Relaxed structures: K3NaAg2As2

In K3NaAg2As2, one K atom in 12 (next to 4 Ag, 4 As, 4 K and 3 Na) was replaced by Ca, Sr or Cs. All runs used one cell of 32 atoms, in which the atoms and the lattice relaxed.

K3NaAg2As2 (Pm), relaxed in r2SCAN:
{"group": "Pm", "cell": {"a": 6.216, "b": 5.875, "c": 6.333, "beta": 101.72}, "sites": [["Ag", "2c", 0.4532, 0.2493, 0.8029], ["As", "1a", 0.1968, 0, 0.5349], ["As", "1b", 0.6942, 0.5, 0.0802], ["K", "1a", 0.6448, 0, 0.333], ["K", "1a", 0.9981, 0, 0.9996], ["K", "1b", 0.9226, 0.5, 0.6249], ["Na", "1b", 0.2963, 0.5, 0.3051]]}

K3NaAg2As2 (Pm), relaxed in PBEsol:
{"group": "Pm", "cell": {"a": 6.175, "b": 5.841, "c": 6.271, "beta": 102.29}, "sites": [["Ag", "2c", 0.4537, 0.2494, 0.8028], ["As", "1a", 0.1953, 0, 0.5352], ["As", "1b", 0.6964, 0.5, 0.0808], ["K", "1a", 0.6419, 0, 0.3329], ["K", "1a", 0.9981, 0, 0.9987], ["K", "1b", 0.9236, 0.5, 0.6261], ["Na", "1b", 0.2965, 0.5, 0.3042]]}

K3NaAg2As2 (Pm), relaxed in r2SCAN+D4:
{"group": "Pm", "cell": {"a": 6.161, "b": 5.853, "c": 6.318, "beta": 101.75}, "sites": [["Ag", "2c", 0.4543, 0.2494, 0.8033], ["As", "1a", 0.1961, 0, 0.5342], ["As", "1b", 0.6969, 0.5, 0.0824], ["K", "1a", 0.6453, 0, 0.3329], ["K", "1a", 0.9988, 0, 0.9993], ["K", "1b", 0.9216, 0.5, 0.6254], ["Na", "1b", 0.292, 0.5, 0.3027]]}

K3NaAg2As2 (Pm), relaxed in HSE06:
{"group": "Pm", "cell": {"a": 6.274, "b": 5.94, "c": 6.352, "beta": 101.99}, "sites": [["Ag", "2c", 0.4521, 0.2504, 0.8034], ["As", "1a", 0.6937, 0, 0.0782], ["As", "1b", 0.197, 0.5, 0.537], ["K", "1a", 0.9237, 0, 0.6231], ["K", "1b", 0.6427, 0.5, 0.3341], ["K", "1b", 0.9985, 0.5, 0.0014], ["Na", "1a", 0.2995, 0, 0.303]]}

K3NaAg2As2 (Pm), relaxed in HSEsol+SOC:
{"group": "Pm", "cell": {"a": 6.162, "b": 5.843, "c": 6.299, "beta": 102.29}, "sites": [["Ag", "2c", 0.454, 0.2495, 0.8037], ["As", "1a", 0.197, 0, 0.5365], ["As", "1b", 0.697, 0.5, 0.0803], ["K", "1a", 0.644, 0, 0.3331], ["K", "1a", 0.9989, 0, 0.0002], ["K", "1b", 0.9223, 0.5, 0.6245], ["Na", "1b", 0.2921, 0.5, 0.3016]]}

Ca substituting for K (next to 4 Ag, 4 As, 4 K and 3 Na) in K3NaAg2As2 (Pm), 1 in 12, relaxed in r2SCAN:
32
Lattice="4.8713 5.8709 6.1113 -4.8713 5.8709 -6.1113 -7.5654 -5.8709 6.1166" pbc="T T T"
As -4.44 5.838 -2.767
K -6.222 2.935 -2.305
Ag -2.985 7.332 -1.321
Ag -9.436 1.466 -1.24
Ag -3.165 1.484 -1.13
Ag -3.165 4.386 -1.13
K -6.322 0.076 0.018
As -1.492 8.806 0.116
As -8.311 2.935 0.567
As -1.911 2.935 0.551
Na 1.359 8.806 1.709
Na -4.579 2.935 1.827
Na 1.376 2.935 1.901
K -2.695 -0.107 1.982
K -2.695 5.978 1.982
K -8.955 -0.039 2.082
As -5.764 0.197 3.285
As -5.764 5.674 3.285
As 0.431 5.904 3.344
Ca -7.316 2.935 3.71
K -7.623 -2.935 3.898
K -1.313 2.935 3.886
Ag 1.887 4.41 4.79
Ag -4.565 -1.466 4.871
Ag -4.491 1.516 5.007
Ag -4.491 4.355 5.007
K -1.451 -0.076 6.13
K -7.529 -5.783 6.152
K -7.529 -0.088 6.152
As -3.24 2.935 6.711
Na -0.259 2.935 7.975
K -4.084 0.039 8.194

Ca substituting for K (next to 4 Ag, 4 As, 4 K and 3 Na) in K3NaAg2As2 (Pm), 1 in 12, relaxed in PBEsol:
32
Lattice="4.8133 5.836 6.0196 -4.8133 5.836 -6.0196 -7.5401 -5.836 6.0765" pbc="T T T"
As -4.407 5.805 -2.713
K -6.161 2.918 -2.248
Ag -2.956 7.289 -1.296
Ag -9.363 1.45 -1.169
Ag -3.137 1.477 -1.105
Ag -3.137 4.359 -1.105
K -6.276 0.059 0.038
As -1.487 8.754 0.132
As -8.228 2.918 0.588
As -1.888 2.918 0.553
Na 1.357 8.754 1.703
Na -4.577 2.918 1.786
Na 1.364 2.918 1.852
K -2.699 -0.085 1.981
K -2.699 5.921 1.981
K -8.92 -0.035 2.093
As -5.752 0.168 3.272
As -5.752 5.668 3.272
As 0.406 5.867 3.306
Ca -7.278 2.918 3.708
K -1.313 2.918 3.85
K -7.583 -2.918 3.886
Ag 1.858 4.383 4.724
Ag -4.549 -1.45 4.851
Ag -4.491 1.507 4.957
Ag -4.491 4.329 4.957
K -7.513 -5.759 6.108
K -7.513 -0.077 6.108
K -1.463 -0.059 6.057
As -3.25 2.918 6.639
Na -0.241 2.918 7.89
K -4.106 0.035 8.113

Ca substituting for K (next to 4 Ag, 4 As, 4 K and 3 Na) in K3NaAg2As2 (Pm), 1 in 12, relaxed in HSE06:
32
Lattice="4.8724 5.9511 6.1119 -4.8724 5.9511 -6.1119 -7.6582 -5.9511 6.1898" pbc="T T T"
As -4.445 5.928 -2.746
K -6.235 2.976 -2.31
Ag -2.983 7.435 -1.308
Ag -9.506 1.482 -1.216
Ag -3.178 1.502 -1.121
Ag -3.178 4.449 -1.121
K -6.353 0.085 0.059
K -6.353 5.866 0.059
As -1.475 8.927 0.107
As -8.4 2.976 0.591
As -1.951 2.976 0.565
Na -4.611 2.976 1.902
Na 1.382 2.976 1.899
K -2.744 -0.109 2.018
K -2.744 6.06 2.018
K -9.041 -0.03 2.134
As -5.84 0.228 3.347
As -5.84 5.723 3.347
As 0.428 5.974 3.366
Ca -7.4 2.976 3.774
K -1.327 2.976 3.92
K -7.732 -2.976 3.977
Ag 1.889 4.467 4.804
Ag -4.633 -1.482 4.896
Ag -4.539 1.539 5.061
Ag -4.539 4.412 5.061
K -7.621 -5.875 6.232
K -7.621 -0.076 6.232
As -3.301 2.976 6.763
Na -6.29 2.976 7.877
Na -0.377 2.976 8.028
K -4.169 0.03 8.246

Sr substituting for K (next to 4 Ag, 4 As, 4 K and 3 Na) in K3NaAg2As2 (Pm), 1 in 12, relaxed in r2SCAN:
32
Lattice="4.9051 5.8955 6.1662 -4.9051 5.8955 -6.1662 -7.525 -5.8955 6.0973" pbc="T T T"
As -4.417 5.86 -2.805
K -6.205 2.948 -2.313
Ag -9.439 1.464 -1.298
Ag -3.05 7.362 -1.283
Ag -3.144 1.489 -1.156
Ag -3.144 4.407 -1.156
K -6.297 0.056 -0.017
K 0.007 0.089 0.049
K 0.007 5.806 0.049
As -1.714 8.843 0.307
As -8.323 2.948 0.476
As -1.89 2.948 0.519
Na 1.377 8.843 1.748
Na -4.548 2.948 1.809
Na 1.372 2.948 1.893
K -8.945 -0.075 1.988
K -2.661 -0.054 2.042
K -2.661 5.949 2.042
As -5.747 0.144 3.264
As -5.747 5.751 3.264
As 0.488 5.93 3.361
Sr -7.415 2.948 3.688
K -7.523 -2.948 3.789
K -1.272 2.948 3.887
Ag -4.534 -1.464 4.868
Ag 1.855 4.429 4.883
Ag -4.482 1.521 4.966
Ag -4.482 4.375 4.966
K -1.392 -0.056 6.149
As -3.215 2.948 6.652
Na 0.061 2.948 7.867
K -4.039 0.075 8.154

Sr substituting for K (next to 4 Ag, 4 As, 4 K and 3 Na) in K3NaAg2As2 (Pm), 1 in 12, relaxed in PBEsol:
32
Lattice="4.8413 5.8592 6.073 -4.8413 5.8592 -6.073 -7.5055 -5.8592 6.0677" pbc="T T T"
As -4.382 5.829 -2.752
K -6.142 2.93 -2.257
Ag -3.009 7.315 -1.257
Ag -9.365 1.448 -1.218
Ag -3.119 1.48 -1.128
Ag -3.119 4.379 -1.128
K -6.249 0.046 0.006
K 0 0.084 0.041
K 0 5.775 0.041
As -1.685 8.789 0.309
As -8.241 2.93 0.51
As -1.871 2.93 0.524
Na 1.363 8.789 1.729
Na -4.551 2.93 1.765
Na 1.361 2.93 1.856
K -8.91 -0.07 2.017
K -2.669 -0.044 2.031
K -2.669 5.903 2.031
As -5.734 0.127 3.259
As -5.734 5.733 3.259
As 0.46 5.889 3.321
Sr -7.373 2.93 3.695
K -7.498 -2.93 3.8
K -1.279 2.93 3.853
Ag 1.833 4.404 4.816
Ag -4.523 -1.448 4.855
Ag -4.478 1.51 4.931
Ag -4.478 4.35 4.931
K -1.407 -0.046 6.079
As -3.225 2.93 6.596
Na 0.021 2.93 7.795
K -4.069 0.07 8.09

Sr substituting for K (next to 4 Ag, 4 As, 4 K and 3 Na) in K3NaAg2As2 (Pm), 1 in 12, relaxed in HSE06:
32
Lattice="4.895 5.9808 6.1532 -4.895 5.9808 -6.1532 -7.6135 -5.9808 6.1673" pbc="T T T"
As -4.434 5.948 -2.773
K -6.244 2.99 -2.301
Ag -9.49 1.494 -1.266
Ag -3.046 7.472 -1.287
Ag -3.153 1.514 -1.152
Ag -3.153 4.467 -1.152
K -6.324 0.064 0.032
K -6.324 5.917 0.032
K 0.023 0.078 0.054
K 0.023 5.903 0.054
As -1.685 8.971 0.272
As -8.394 2.99 0.53
As -1.918 2.99 0.529
Na 1.373 8.971 1.764
Na -4.568 2.99 1.879
Na 1.362 2.99 1.879
K -9.024 -0.064 2.056
K -2.705 -0.065 2.056
K -2.705 6.046 2.056
As -5.805 0.178 3.326
As -5.805 5.803 3.326
As 0.461 6.014 3.38
Sr -7.476 2.99 3.737
K -7.623 -2.99 3.87
K -1.308 2.99 3.912
Ag -4.595 -1.494 4.887
Ag 1.849 4.49 4.866
Ag -4.513 1.545 5.016
Ag -4.513 4.436 5.016
As -3.279 2.99 6.716
Na -0.079 2.99 7.95
K -4.129 0.064 8.209

Cs substituting for K (next to 4 Ag, 4 As, 4 K and 3 Na) in K3NaAg2As2 (Pm), 1 in 12, relaxed in r2SCAN:
32
Lattice="4.8961 5.8939 6.2744 -4.8961 5.8939 -6.2744 -7.5838 -5.8939 6.2662" pbc="T T T"
As -4.347 5.893 -2.921
K -6.221 2.947 -2.353
Ag -9.369 1.484 -1.285
Ag -3.114 1.467 -1.238
Ag -3.114 4.427 -1.238
Ag -3.211 7.356 -1.173
K -6.222 5.906 -0.013
K -0.001 5.911 0
K -0.001 11.771 0
As -8.265 2.947 0.449
As -1.995 2.947 0.498
As -2.169 8.841 0.608
Na -4.765 2.947 1.911
Na 1.393 2.947 1.865
K -8.895 -0.004 2.024
Na 1.468 8.841 2.007
K -2.655 -0.004 2.096
K -2.655 5.898 2.096
As -5.709 -0.036 3.328
As -5.709 5.93 3.328
As 0.549 5.895 3.353
K -7.565 -2.947 3.911
Cs -7.643 2.947 3.921
K -1.317 2.947 3.927
Ag -4.473 -1.484 4.99
Ag -4.465 1.443 5.003
Ag -4.465 4.451 5.003
Ag 1.685 4.432 5.101
K -1.326 5.882 6.262
As -3.403 2.947 6.743
K -3.998 0.004 8.298
Na 0.074 2.947 8.271

Cs substituting for K (next to 4 Ag, 4 As, 4 K and 3 Na) in K3NaAg2As2 (Pm), 1 in 12, relaxed in PBEsol:
32
Lattice="4.8435 5.8574 6.1703 -4.8435 5.8574 -6.1703 -7.5603 -5.8574 6.2075" pbc="T T T"
As -4.324 5.858 -2.866
K -6.169 2.929 -2.291
Ag -9.306 1.474 -1.232
Ag -3.095 1.458 -1.212
Ag -3.095 4.399 -1.212
Ag -3.173 7.313 -1.158
K -6.185 5.866 0.005
K -0.005 5.867 -0.006
K -0.005 11.705 -0.006
As -8.207 2.929 0.482
As -1.98 2.929 0.5
As -2.132 8.786 0.6
Na 1.394 2.929 1.848
Na -4.741 2.929 1.896
K -8.868 -0.007 2.036
Na 1.449 8.786 1.951
K -2.668 -0.005 2.076
K -2.668 5.862 2.076
As -5.699 -0.023 3.312
As -5.699 5.88 3.312
As 0.519 5.857 3.305
K -7.526 -2.929 3.894
Cs -7.592 2.929 3.895
K -1.319 2.929 3.881
Ag -4.463 -1.474 4.938
Ag -4.452 1.44 4.958
Ag -4.452 4.417 4.958
Ag 1.67 4.402 5.012
K -1.342 5.849 6.176
As -3.381 2.929 6.673
Na 0.048 2.929 8.138
K -4.025 0.007 8.206

Cs substituting for K (next to 4 Ag, 4 As, 4 K and 3 Na) in K3NaAg2As2 (Pm), 1 in 12, relaxed in r2SCAN+D4:
32
Lattice="4.8432 5.8721 6.2541 -4.8432 5.8721 -6.2541 -7.5219 -5.8721 6.2616" pbc="T T T"
As -4.306 5.873 -2.911
K -6.164 2.936 -2.334
Ag -9.275 1.478 -1.27
Ag -3.077 1.462 -1.228
Ag -3.077 4.41 -1.228
Ag -3.176 7.329 -1.158
K -6.163 5.883 -0.008
As -8.176 2.936 0.468
As -1.961 2.936 0.513
As -2.135 8.808 0.627
Na 1.35 2.936 1.838
Na -4.75 2.936 1.892
K -8.812 -0.003 2.031
Na 1.424 8.808 1.984
K -2.627 -0.001 2.097
K -2.627 5.873 2.097
As -5.664 -0.034 3.322
As -5.664 5.906 3.322
As 0.538 5.871 3.343
K -7.507 -2.936 3.914
Cs -7.587 2.936 3.924
K -1.315 2.936 3.923
Ag -4.432 -1.478 4.984
Ag -4.423 1.439 5
Ag -4.423 4.433 5
Ag 1.667 4.416 5.097
K -1.32 5.862 6.246
K -7.518 0.021 6.258
K -7.518 5.851 6.258
As -3.366 2.936 6.747
Na 0.039 2.936 8.232
K -3.968 0.003 8.286

Cs substituting for K (next to 4 Ag, 4 As, 4 K and 3 Na) in K3NaAg2As2 (Pm), 1 in 12, relaxed in HSE06:
32
Lattice="4.9662 5.9596 6.2715 -4.9662 5.9596 -6.2715 -7.6782 -5.9596 6.2523" pbc="T T T"
As -4.417 5.957 -2.904
K -6.293 2.98 -2.369
Ag -9.511 1.501 -1.288
Ag -3.173 1.485 -1.236
Ag -3.173 4.474 -1.236
Ag -3.259 7.441 -1.181
K -0.005 -0.001 0.014
K -0.005 5.96 0.014
As -8.386 2.98 0.428
As -2.023 2.98 0.477
As -2.182 8.939 0.576
Na -4.776 2.98 1.894
Na 1.457 2.98 1.864
K -9.034 -0.008 2.03
Na 1.518 8.939 1.98
K -2.705 -0.011 2.099
K -2.705 5.971 2.099
As -5.783 -0.03 3.335
As -5.783 5.99 3.335
As 0.549 5.963 3.367
K -7.643 -2.98 3.881
Cs -7.715 2.98 3.895
K -1.317 2.98 3.906
Ag -4.545 -1.501 4.984
Ag -4.532 1.464 4.999
Ag -4.532 4.495 4.999
Ag 1.707 4.478 5.09
K -1.349 0.009 6.268
K -1.349 5.95 6.268
As -3.439 2.98 6.719
Na 0.124 2.98 8.245
K -4.068 0.008 8.302

Cs substituting for K (next to 4 Ag, 4 As, 4 K and 3 Na) in K3NaAg2As2 (Pm), 1 in 12, relaxed in HSEsol+SOC:
32
Lattice="4.8253 5.861 6.1991 -4.8253 5.861 -6.1991 -7.5458 -5.861 6.2469" pbc="T T T"
As -4.301 5.862 -2.862
K -6.155 2.93 -2.305
Ag -9.281 1.474 -1.229
Ag -3.082 1.46 -1.207
Ag -3.082 4.401 -1.207
Ag -3.165 7.318 -1.149
K -6.171 5.871 0.021
K 0 5.875 0.003
K 0 11.708 0.003
As -8.182 2.93 0.482
As -1.963 2.93 0.502
As -2.115 8.791 0.605
Na 1.354 2.93 1.827
Na -4.752 2.931 1.89
Na 1.416 8.791 1.945
K -8.834 -0.005 2.055
K -2.645 -0.004 2.093
K -2.645 5.865 2.093
As -5.678 -0.026 3.336
As -5.678 5.887 3.336
As 0.524 5.86 3.337
K -7.514 -2.93 3.906
Cs -7.591 2.93 3.916
K -1.324 2.93 3.897
Ag -4.456 -1.475 4.97
Ag -4.449 1.441 4.989
Ag -4.449 4.42 4.989
Ag 1.661 4.404 5.051
K -1.346 5.851 6.22
As -3.382 2.93 6.705
Na 0.029 2.93 8.166
K -4.009 0.005 8.254
